Relaxed structures: LaYAl2O6

In LaYAl2O6 at 1.5 GPa, every Al atom was replaced by Ti, In or Lu. Each began in the structure of LaYAl2O6, and the atoms and the lattice relaxed at 1.5 GPa within its symmetry.

LaYAl2O6 (P4/mmm), at 1.5 GPa, relaxed in PBEsol (GPAW):
{"group": "P4/mmm", "cell": {"a": 3.725, "c": 7.445}, "sites": [["Al", "2g", 0, 0, 0.2546], ["La", "1c", 0.5, 0.5, 0], ["O", "1a", 0, 0, 0], ["O", "1b", 0, 0, 0.5], ["O", "4i", 0, 0.5, 0.2573], ["Y", "1d", 0.5, 0.5, 0.5]]}

LaYAl2O6 (P4/mmm), at 1.5 GPa, relaxed in BLYP (VASP):
{"group": "P4/mmm", "cell": {"a": 3.788, "c": 7.576}, "sites": [["Al", "2g", 0, 0, 0.2557], ["La", "1c", 0.5, 0.5, 0], ["O", "1a", 0, 0, 0], ["O", "1b", 0, 0, 0.5], ["O", "4i", 0, 0.5, 0.2575], ["Y", "1d", 0.5, 0.5, 0.5]]}

LaYTi2O6 (P4/mmm), at 1.5 GPa, relaxed in r2SCAN (VASP):
{"group": "P4/mmm", "cell": {"a": 3.891, "c": 7.773}, "sites": [["La", "1c", 0.5, 0.5, 0], ["O", "1a", 0, 0, 0], ["O", "1b", 0, 0, 0.5], ["O", "4i", 0, 0.5, 0.2586], ["Ti", "2g", 0, 0, 0.2537], ["Y", "1d", 0.5, 0.5, 0.5]]}

LaYTi2O6 (P4/mmm), at 1.5 GPa, relaxed in PBEsol (GPAW):
{"group": "P4/mmm", "cell": {"a": 3.87, "c": 7.729}, "sites": [["La", "1c", 0.5, 0.5, 0], ["O", "1a", 0, 0, 0], ["O", "1b", 0, 0, 0.5], ["O", "4i", 0, 0.5, 0.2585], ["Ti", "2g", 0, 0, 0.2534], ["Y", "1d", 0.5, 0.5, 0.5]]}

LaYIn2O6 (P4/mmm), at 1.5 GPa, relaxed in r2SCAN (VASP):
{"group": "P4/mmm", "cell": {"a": 4.103, "c": 8.202}, "sites": [["In", "2g", 0, 0, 0.2519], ["La", "1c", 0.5, 0.5, 0], ["O", "1a", 0, 0, 0], ["O", "1b", 0, 0, 0.5], ["O", "4i", 0, 0.5, 0.2555], ["Y", "1d", 0.5, 0.5, 0.5]]}

LaYIn2O6 (P4/mmm), at 1.5 GPa, relaxed in PBEsol (GPAW):
{"group": "P4/mmm", "cell": {"a": 4.084, "c": 8.165}, "sites": [["In", "2g", 0, 0, 0.2517], ["La", "1c", 0.5, 0.5, 0], ["O", "1a", 0, 0, 0], ["O", "1b", 0, 0, 0.5], ["O", "4i", 0, 0.5, 0.2557], ["Y", "1d", 0.5, 0.5, 0.5]]}

LaYLu2O6 (P4/mmm), at 1.5 GPa, relaxed in r2SCAN (VASP):
{"group": "P4/mmm", "cell": {"a": 4.19, "c": 8.378}, "sites": [["La", "1c", 0.5, 0.5, 0], ["Lu", "2g", 0, 0, 0.2524], ["O", "1a", 0, 0, 0], ["O", "1b", 0, 0, 0.5], ["O", "4i", 0, 0.5, 0.2557], ["Y", "1d", 0.5, 0.5, 0.5]]}

LaYLu2O6 (P4/mmm), at 1.5 GPa, relaxed in PBEsol (GPAW):
{"group": "P4/mmm", "cell": {"a": 4.166, "c": 8.33}, "sites": [["La", "1c", 0.5, 0.5, 0], ["Lu", "2g", 0, 0, 0.2521], ["O", "1a", 0, 0, 0], ["O", "1b", 0, 0, 0.5], ["O", "4i", 0, 0.5, 0.2554], ["Y", "1d", 0.5, 0.5, 0.5]]}

LaYLu2O6 (P4/mmm), at 1.5 GPa, relaxed in BLYP (VASP):
{"group": "P4/mmm", "cell": {"a": 4.259, "c": 8.517}, "sites": [["La", "1c", 0.5, 0.5, 0], ["Lu", "2g", 0, 0, 0.2525], ["O", "1a", 0, 0, 0], ["O", "1b", 0, 0, 0.5], ["O", "4i", 0, 0.5, 0.2556], ["Y", "1d", 0.5, 0.5, 0.5]]}
